Tetragonal Ti5MoCo4 from first principles

The starting structure is a calculated one from the Alexandria database (agm003638715).

VASP relaxed the cell in r2SCAN, with PBE PAW potentials (Ti_sv, Co, Mo_sv), a 450 eV cutoff, Gaussian smearing of 0.1 eV. A copy was also relaxed with PBEsol (VASP) and the machine-learned potential SevenNet-0.

Computing times, on virtual CPUs of a shared Intel Xeon server
Method | k-points | One run
r2SCAN (VASP) | 11×11×2 | not given
r2SCAN (GPAW) | 11×11×2 | 4.6 min on 6 CPUs
PBEsol (VASP) | 11×11×2 | not given
OFR2 (VASP) | 11×11×2 | not given
SevenNet-0 | n/a | under 1 s on 1 CPU
One run is the wall time to compute the 10-atom cell from scratch, at fixed geometry with those k-points, plus any analysis of its bands, orbitals and charges, which differs between methods.

The properties listed below are for a state with no moment on Co. The density of states is a broadened average over interpolated bands, and can be 20% or more from the value at the Fermi level itself. The k-mesh alone can make changes of about 3% in the density of states, so its trend here is hardly resolved.

Property | Method and value
Formation energy (eV/atom) | r2SCAN gives −0.251, PBEsol gives −0.353, SevenNet-0 gives −0.438
Volume per atom (Å³) | r2SCAN gives 13.47, PBEsol gives 13.14, SevenNet-0 gives 13.73
Bulk modulus (GPa) | SevenNet-0 gives 174
Density of states at E_F (states/eV per atom) | r2SCAN gives 0.99, PBEsol gives 1.02

It has no band gap in r2SCAN, and the states at the Fermi level are mainly Co d and Ti d. The force field EAM disagrees on the volume per atom, giving 14.74 Å³.

At 0 K, SevenNet-0 finds it unstable, with imaginary vibration in a supercell of 40 atoms (down to 29i cm⁻¹).

Tetragonal, P4/mmm (No. 123), with a = 3.031 Å, c = 14.665 Å
Ti 1a (0, 0, 0), 2g (0, 0, 0.1950), 2g (0, 0, 0.3930)
Co 2h (1/2, 1/2, 0.0962), 2h (1/2, 1/2, 0.2873)
Mo 1d (1/2, 1/2, 1/2)